Relaxed structures: BaIr2GaSn

Films of BaIr2GaSn with (100) faces were cut to different thicknesses. Each has the bulk's composition, and bare surfaces. Indices refer to the conventional cell of the ordered crystal (P4/nmm). The in-plane lattice was held at the bulk's, and all atoms relaxed.

The (100) surface of BaIr2GaSn (P4/nmm), 4.4 Å film, relaxed in r2SCAN:
10
Lattice="4.4777 0 0 0 10.8453 0 0 0 15.2162" pbc="T T F"
Ba 2.239 2.652 6.158
Ga 0 6.192 6.315
Sn 2.239 8.982 6.442
Ir 2.239 6.396 7.123
Ir 0 10.513 7.134
Ir 2.239 0.333 8.082
Ir 0 4.449 8.093
Sn 0 1.863 8.774
Ga 2.239 4.654 8.902
Ba 0 8.194 9.058

The (100) surface of BaIr2GaSn (P4/nmm), 4.4 Å film, relaxed in PBEsol:
10
Lattice="4.4326 0 0 0 10.797 0 0 0 15.2162" pbc="T T F"
Ba 2.216 2.674 6.196
Ga 0 6.2 6.278
Sn 2.216 8.921 6.455
Ir 2.216 6.335 7.142
Ir 0 10.449 7.139
Ir 2.216 0.348 8.077
Ir 0 4.462 8.074
Sn 0 1.876 8.761
Ga 2.216 4.597 8.938
Ba 0 8.123 9.02

The (100) surface of BaIr2GaSn (P4/nmm), 6.6 Å film, relaxed in r2SCAN:
15
Lattice="4.4777 0 0 0 10.8453 0 0 0 17.4324" pbc="T T F"
Sn 2.239 9.428 6.224
Ba 2.239 2.569 6.333
Ir 2.239 6.716 6.574
Ga 0 5.623 6.666
Ir 0 10.661 6.793
Ir 2.239 0.032 8.716
Sn 0 1.518 8.716
Ir 0 4.157 8.716
Ga 2.239 5.482 8.716
Ba 0 8.187 8.716
Ir 0 10.661 10.64
Ga 0 5.623 10.767
Ir 2.239 6.716 10.858
Ba 2.239 2.569 11.1
Sn 2.239 9.428 11.208

The (100) surface of BaIr2GaSn (P4/nmm), 6.6 Å film, relaxed in PBEsol:
15
Lattice="4.4326 0 0 0 10.797 0 0 0 17.4324" pbc="T T F"
Sn 2.216 9.373 6.25
Ba 2.216 2.529 6.373
Ir 2.216 6.697 6.586
Ga 0 5.606 6.652
Ir 0 10.607 6.863
Ir 2.216 0.047 8.716
Sn 0 1.571 8.716
Ir 0 4.163 8.716
Ga 2.216 5.447 8.716
Ba 0 8.119 8.716
Ir 0 10.607 10.57
Ga 0 5.606 10.781
Ir 2.216 6.697 10.846
Ba 2.216 2.529 11.06
Sn 2.216 9.373 11.182

The (100) surface of BaIr2GaSn (P4/nmm), 8.9 Å film, relaxed in r2SCAN:
20
Lattice="4.4777 0 0 0 10.8453 0 0 0 19.6486" pbc="T T F"
Sn 2.239 9.279 6.169
Ba 2.239 2.457 6.296
Ga 0 5.518 6.499
Ir 2.239 6.584 6.656
Ir 0 10.559 6.853
Ir 2.239 10.792 8.54
Ir 0 4.132 8.583
Ba 0 8.041 8.655
Sn 0 1.413 8.815
Ga 2.239 5.399 8.814
Ga 0 5.446 10.834
Sn 2.239 9.432 10.833
Ba 2.239 2.805 10.993
Ir 0 0.054 11.108
Ir 2.239 6.713 11.066
Ir 2.239 0.286 12.796
Ir 0 4.261 12.993
Ga 2.239 5.328 13.15
Ba 0 8.388 13.352
Sn 0 1.566 13.48

The (100) surface of BaIr2GaSn (P4/nmm), 8.9 Å film, relaxed in PBEsol:
20
Lattice="4.4326 0 0 0 10.797 0 0 0 19.6486" pbc="T T F"
Sn 2.216 9.199 6.167
Ba 2.216 2.478 6.392
Ga 0 5.485 6.488
Ir 2.216 6.542 6.678
Ir 0 10.506 6.902
Ir 2.216 10.727 8.495
Ir 0 4.102 8.577
Ba 0 7.98 8.643
Ga 2.216 5.369 8.84
Sn 0 1.42 8.867
Ga 0 5.428 10.808
Sn 2.216 9.377 10.781
Ba 2.216 2.817 11.005
Ir 2.216 6.695 11.071
Ir 0 0.07 11.154
Ir 2.216 0.291 12.747
Ir 0 4.255 12.97
Ga 2.216 5.312 13.161
Ba 0 8.319 13.257
Sn 0 1.598 13.481
